Trigonal SnNb4Ge5 from first principles

SnNb4Ge5 was derived from SnSi4Ge5 (R3m; itself made from SiGe by substitution) by replacing Si by Nb.

Method
The geometry is from r2SCAN (our DFT code, 500 eV cutoff) under symmetry constraints. Values from PBEsol (our DFT code) follow a separate relaxation.

Computing times, on virtual CPUs of a shared AMD EPYC server
Method | k-points | One run
r2SCAN (our DFT code) | 9×9×9 | 3.3 min on 1 CPU
PBEsol (our DFT code) | 9×9×9 | 2.3 min on 1 CPU
MS-B86bl (VASP) | 9×9×9 | not given
HSE06 (VASP) | 5×5×5 | not given
One run is the wall time to compute the 10-atom cell from scratch, at fixed geometry with those k-points, plus any analysis of its bands, orbitals and charges, which differs between methods.

An atom moved by 1.2 Å as the cell relaxed, so its bonds may not be those that it was built with. The cell's proportions changed by 51% as it relaxed. A machine-learned potential finds that this structure, once disturbed, distorts and gains at least 152 meV per atom. The density of states is a broadened average over interpolated bands, and can be 20% or more from the value at the Fermi level itself.

Properties
Method | Formation energy (eV/atom) | Volume per atom (Å³) | Density of states at E_F (states/eV per atom) | Highest phonon at Γ (cm⁻¹)
r2SCAN | 0.120 | 19.36 | 0.78 | 257
PBEsol | 0.041 | 18.84 | 0.82 | 261

It has no band gap in r2SCAN, and the states at the Fermi level are mainly Nb d. The hybrid HSE06 in our DFT code has no result, as its relaxation didn't settle in 14 steps.

Stability
At 0 K, r2SCAN finds no imaginary vibration at the zone centre, though the machine-learned potential PET-MAD-S 1.6 finds it unstable, with imaginary vibration at the zone centre (down to 30i cm⁻¹). In r2SCAN it is unstable against its elements.

Structure
{"space_group": "R3m (No. 160, hexagonal axes)", "abc_angstrom": [4.333, 4.333, 35.723], "angles": [90, 90, 120], "sites": [["Nb", "3a", 0, 0, 0.0267], ["Nb", "3a", 0, 0, 0.4185], ["Nb", "3a", 0, 0, 0.802], ["Nb", "3a", 0, 0, 0.6373], ["Ge", "3a", 0, 0, 0.3312], ["Ge", "3a", 0, 0, 0.7222], ["Ge", "3a", 0, 0, 0.1142], ["Ge", "3a", 0, 0, 0.5607], ["Ge", "3a", 0, 0, 0.9441], ["Sn", "3a", 0, 0, 0.193]]}